Relaxed structures: Zr2MoAu

In Zr2MoAu, every Mo atom was replaced by V, Cr or W. Each began in the structure of Zr2MoAu, and the atoms and the lattice relaxed within its symmetry.

Zr2MoAu (P4/mmm), relaxed in PBEsol (VASP):
{"group": "P4/mmm", "cell": {"a": 3.382, "c": 6.521}, "sites": [["Au", "1d", 0.5, 0.5, 0.5], ["Mo", "1c", 0.5, 0.5, 0], ["Zr", "2g", 0, 0, 0.2353]]}

Zr2MoAu (P4/mmm), relaxed in vdW-DF3-opt2 (Quantum ESPRESSO):
{"group": "P4/mmm", "cell": {"a": 3.394, "c": 6.574}, "sites": [["Au", "1d", 0.5, 0.5, 0.5], ["Mo", "1c", 0.5, 0.5, 0], ["Zr", "2g", 0, 0, 0.2344]]}

Zr2VAu (P4/mmm), relaxed in PBEsol (VASP):
{"group": "P4/mmm", "cell": {"a": 3.307, "c": 6.709}, "sites": [["Au", "1d", 0.5, 0.5, 0.5], ["V", "1c", 0.5, 0.5, 0], ["Zr", "2g", 0, 0, 0.2346]]}

Zr2CrAu (P4/mmm), relaxed in PBEsol (VASP):
{"group": "P4/mmm", "cell": {"a": 3.276, "c": 6.617}, "sites": [["Au", "1d", 0.5, 0.5, 0.5], ["Cr", "1c", 0.5, 0.5, 0], ["Zr", "2g", 0, 0, 0.2276]]}

Zr2WAu (P4/mmm), relaxed in PBEsol (VASP):
{"group": "P4/mmm", "cell": {"a": 3.377, "c": 6.582}, "sites": [["Au", "1d", 0.5, 0.5, 0.5], ["W", "1c", 0.5, 0.5, 0], ["Zr", "2g", 0, 0, 0.2362]]}

Zr2WAu (P4/mmm), relaxed in vdW-DF3-opt2 (Quantum ESPRESSO):
{"group": "P4/mmm", "cell": {"a": 3.39, "c": 6.632}, "sites": [["Au", "1d", 0.5, 0.5, 0.5], ["W", "1c", 0.5, 0.5, 0], ["Zr", "2g", 0, 0, 0.2353]]}

Zr2CrAu (P4/mmm), held on the lattice of Zr2MoAu, relaxed in r2SCAN (VASP):
{"group": "P4/mmm", "cell": {"a": 3.411, "c": 6.607}, "sites": [["Au", "1d", 0.5, 0.5, 0.5], ["Cr", "1c", 0.5, 0.5, 0], ["Zr", "2g", 0, 0, 0.2288]]}

Zr2CrAu (P4/mmm), held on the lattice of Zr2MoAu, relaxed in PBEsol (VASP):
{"group": "P4/mmm", "cell": {"a": 3.382, "c": 6.521}, "sites": [["Au", "1d", 0.5, 0.5, 0.5], ["Cr", "1c", 0.5, 0.5, 0], ["Zr", "2g", 0, 0, 0.2297]]}
